Crystal record: Y2In3N5 (I4/mmm)

Y2In3N5 was modelled from Y2Sc3N5 (I4/mmm; itself made from ScN by substitution) by replacing Sc by In.

Method
PBEsol: plane-wave DFT (VASP), gave the structure
PET-OMat-S: machine-learned potential, relaxed for itself
rSCAN: meta-GGA DFT (VASP), at the PBEsol geometry

Computing times, on virtual CPUs of a shared server
Method | k-points | One run
PBEsol (VASP) | 7×7×7 | 3.9 min on 1 CPU
rSCAN (VASP) | 7×7×7 | 5.5 min on 2 CPUs
PET-OMat-S | n/a | under 1 s on 1 CPU
One run is the wall time to compute the 10-atom cell from scratch, at fixed geometry with those k-points, plus any analysis of its bands, orbitals and charges, which differs between methods.

In PBEsol, the valence edge lies off the points of symmetry and was only roughly located, which at times puts the hole mass 10% or more off.

Properties
Property | PBEsol | PET-OMat-S | rSCAN
Band gap (eV) | 0.49 | n/a | 0.94
Formation energy (eV/atom) | −0.673 | −0.563 | n/a
Volume per atom (Å³) | 13.31 | 13.79 | n/a
Bulk modulus (GPa) | n/a | 150 | n/a
Harmonic-mean electron mass (m_e) | 0.173 | n/a | 0.162
Harmonic-mean hole mass (m_e) | 0.62 | n/a | 0.65
Highest TO phonon at Γ (cm⁻¹) | 590 | 558 | n/a

In PBEsol the gap is indirect; the valence edge is mainly N p. Local-orbital PBE in the program SIESTA disagrees on the band gap, giving 0.23 eV.

Stability
At 0 K, PBEsol finds no imaginary vibration at the zone centre.

Structure
The crystal is tetragonal, I4/mmm (No. 139), with a = 3.381 Å, c = 23.294 Å. Its sites are N 2b (0, 0, 1/2), 4e (0, 0, 0.0960), 4e (0, 0, 0.3003); In 4e (0, 0, 0.4026), 2a (0, 0, 0); Y 4e (0, 0, 0.1965). Y has 6 N at 2.34 to 2.42 Å; In has 6 N at 2.24 to 2.39 Å.